Relaxed structures: Ga3P2As

Films of Ga3P2As with (010) faces were cut to different thicknesses. Each has the bulk's composition, and bare surfaces. Indices refer to the conventional cell of the ordered crystal (Imm2). On the cubic axes of the simpler crystal in which P and As aren't told apart, (010) is of the type {110}. The in-plane lattice was held at the bulk's, and all atoms relaxed.

The (010) surface of Ga3P2As (Imm2), 5.9 Å film, relaxed in PBE (VASP):
6
Lattice="3.948 0 0 0 5.5822 0 0 0 17.06" pbc="T T F"
P 1.974 4.167 6.349
Ga 0 5.347 6.863
As 0 1.596 8.53
Ga 1.974 3.101 8.53
Ga 0 5.347 10.197
P 1.974 4.167 10.711

The (010) surface of Ga3P2As (Imm2), 11.8 Å film, relaxed in PBE (VASP):
12
Lattice="3.948 0 0 0 5.5822 0 0 0 22.9814" pbc="T T F"
P 1.974 4.112 6.339
Ga 0 5.253 6.932
Ga 1.974 2.966 8.443
As 0 1.497 8.556
P 1.974 4.265 10.48
Ga 0 0.048 10.595
Ga 1.974 2.839 12.386
P 0 1.474 12.502
As 1.974 4.289 14.425
Ga 0 0.175 14.539
Ga 1.974 2.462 16.049
P 0 1.321 16.642

The (010) surface of Ga3P2As (Imm2), 17.8 Å film, relaxed in PBE (VASP):
18
Lattice="3.948 0 0 0 5.5822 0 0 0 28.9027" pbc="T T F"
P 1.974 4.081 6.336
Ga 0 5.225 6.921
Ga 1.974 2.941 8.445
As 0 1.471 8.543
P 1.974 4.235 10.486
Ga 0 0.018 10.576
Ga 1.974 2.817 12.408
P 0 1.457 12.473
Ga 0 0.122 14.451
As 1.974 4.235 14.451
P 0 1.457 16.43
Ga 1.974 2.817 16.495
Ga 0 0.018 18.327
P 1.974 4.235 18.416
As 0 1.471 20.36
Ga 1.974 2.941 20.458
Ga 0 5.225 21.982
P 1.974 4.081 22.566
